Relaxed structures: SbSe2

In SbSe2, every Sb atom was replaced by P, As or Bi. Each began in the structure of SbSe2, and the atoms and the lattice relaxed within its symmetry.

SbSe2 (R-3m), relaxed in r2SCAN+D3(BJ):
{"group": "R-3m", "cell": {"a": 3.839, "c": 37.616}, "sites": [["Sb", "3a", 0, 0, 0], ["Sb", "3b", 0, 0, 0.5], ["Se", "6c", 0, 0, 0.1224], ["Se", "6c", 0, 0, 0.2892]]}

SbSe2 (R-3m), relaxed in rVV10 (doubtful: it relaxed to a cell whose proportions differ from the given one's by over 8%):
{"group": "R-3m", "cell": {"a": 3.977, "c": 35.89}, "sites": [["Sb", "3a", 0, 0, 0], ["Sb", "3b", 0, 0, 0.5], ["Se", "6c", 0, 0, 0.1194], ["Se", "6c", 0, 0, 0.2858]]}

SbSe2 (R-3m), relaxed in HSE06+D3(BJ):
{"group": "R-3m", "cell": {"a": 3.79, "c": 35.62}, "sites": [["Sb", "3a", 0, 0, 0], ["Sb", "3b", 0, 0, 0.5], ["Se", "6c", 0, 0, 0.1203], ["Se", "6c", 0, 0, 0.287]]}

PSe2 (R-3m), relaxed in r2SCAN+D3(BJ):
{"group": "R-3m", "cell": {"a": 3.462, "c": 36.842}, "sites": [["P", "3a", 0, 0, 0], ["P", "3b", 0, 0, 0.5], ["Se", "6c", 0, 0, 0.1266], ["Se", "6c", 0, 0, 0.2934]]}

PSe2 (R-3m), relaxed in rVV10:
{"group": "R-3m", "cell": {"a": 3.547, "c": 36.804}, "sites": [["P", "3a", 0, 0, 0], ["P", "3b", 0, 0, 0.5], ["Se", "6c", 0, 0, 0.1255], ["Se", "6c", 0, 0, 0.2922]]}

PSe2 (R-3m), relaxed in HSE06+D3(BJ):
{"group": "R-3m", "cell": {"a": 3.401, "c": 35.686}, "sites": [["P", "3a", 0, 0, 0], ["P", "3b", 0, 0, 0.5], ["Se", "6c", 0, 0, 0.1258], ["Se", "6c", 0, 0, 0.2926]]}

AsSe2 (R-3m), relaxed in r2SCAN+D3(BJ):
{"group": "R-3m", "cell": {"a": 3.604, "c": 37.191}, "sites": [["As", "3a", 0, 0, 0], ["As", "3b", 0, 0, 0.5], ["Se", "6c", 0, 0, 0.1246], ["Se", "6c", 0, 0, 0.2914]]}

AsSe2 (R-3m), relaxed in rVV10 (doubtful: it relaxed to a cell whose proportions differ from the given one's by over 8%):
{"group": "R-3m", "cell": {"a": 3.736, "c": 35.523}, "sites": [["As", "3a", 0, 0, 0], ["As", "3b", 0, 0, 0.5], ["Se", "6c", 0, 0, 0.1213], ["Se", "6c", 0, 0, 0.2881]]}

AsSe2 (R-3m), relaxed in HSE06+D3(BJ):
{"group": "R-3m", "cell": {"a": 3.551, "c": 35.383}, "sites": [["As", "3a", 0, 0, 0], ["As", "3b", 0, 0, 0.5], ["Se", "6c", 0, 0, 0.1227], ["Se", "6c", 0, 0, 0.2895]]}

BiSe2 (R-3m), unstable to distortion according to a learned potential, relaxed in r2SCAN+D3(BJ):
{"group": "R-3m", "cell": {"a": 4.036, "c": 34.968}, "sites": [["Bi", "3a", 0, 0, 0], ["Bi", "3b", 0, 0, 0.5], ["Se", "6c", 0, 0, 0.1179], ["Se", "6c", 0, 0, 0.2842]]}

BiSe2 (R-3m), unstable to distortion according to a learned potential, relaxed in rVV10:
{"group": "R-3m", "cell": {"a": 4.168, "c": 34.363}, "sites": [["Bi", "3a", 0, 0, 0], ["Bi", "3b", 0, 0, 0.5], ["Se", "6c", 0, 0, 0.1164], ["Se", "6c", 0, 0, 0.282]]}

BiSe2 (R-3m), unstable to distortion according to a learned potential, relaxed in HSE06+D3(BJ):
{"group": "R-3m", "cell": {"a": 3.975, "c": 33.663}, "sites": [["Bi", "3a", 0, 0, 0], ["Bi", "3b", 0, 0, 0.5], ["Se", "6c", 0, 0, 0.1162], ["Se", "6c", 0, 0, 0.282]]}

AsSe2 (R-3m), held on the lattice of SbSe2, relaxed in r2SCAN+D3(BJ):
{"group": "R-3m", "cell": {"a": 3.839, "c": 37.619}, "sites": [["As", "3a", 0, 0, 0], ["As", "3b", 0, 0, 0.5], ["Se", "6c", 0, 0, 0.1268], ["Se", "6c", 0, 0, 0.2935]]}

AsSe2 (R-3m), held on the lattice of SbSe2, relaxed in rVV10 (doubtful: it relaxed to a cell whose proportions differ from the given one's by over 8%):
{"group": "R-3m", "cell": {"a": 3.976, "c": 35.9}, "sites": [["As", "3a", 0, 0, 0], ["As", "3b", 0, 0, 0.5], ["Se", "6c", 0, 0, 0.123], ["Se", "6c", 0, 0, 0.2897]]}

AsSe2 (R-3m), held on the lattice of SbSe2, relaxed in HSE06+D3(BJ):
{"group": "R-3m", "cell": {"a": 3.79, "c": 35.605}, "sites": [["As", "3a", 0, 0, 0], ["As", "3b", 0, 0, 0.5], ["Se", "6c", 0, 0, 0.1249], ["Se", "6c", 0, 0, 0.2915]]}
